Trigonal PbHfCSe from first principles

This crystal was modelled from PbSnCSe (P3m1; itself made from GaN by substitution) by replacing Sn by Hf.

Method
rev-vdW-DF2: plane-wave DFT (VASP), gave the structure

Computing times, on virtual CPUs of a shared server
Method | k-points | One run
rev-vdW-DF2 (VASP) | 12×12×4 | 2.9 min on 1 CPU
r2SCAN+rVV10 (VASP) | 12×12×4 | 6.5 min on 1 CPU
One run is the wall time to compute the 4-atom cell from scratch, at fixed geometry with those k-points, plus any analysis of its bands, orbitals and charges, which differs between methods.

A machine-learned potential finds that this structure, once disturbed, distorts and gains at least 398 meV per atom. The formation energy's elemental references include diamond-cubic C.

Structure
Trigonal, P3m1 (No. 156), with a = 3.688 Å, c = 7.645 Å
C 1b (1/3, 2/3, 0.902)
Se 1a (0, 0, 0.307)
Hf 1a (0, 0, 0.973)
Pb 1b (1/3, 2/3, 0.568)

Hf has 3 C at 2.20 and 1 Se at 2.56 Å; Pb has 1 C at 2.56 and 3 Se at 2.92 Å.

Properties
Method | Formation energy (eV/atom) | Volume per atom (Å³)
rev-vdW-DF2 | 0.005 | 22.52

It has no band gap in rev-vdW-DF2.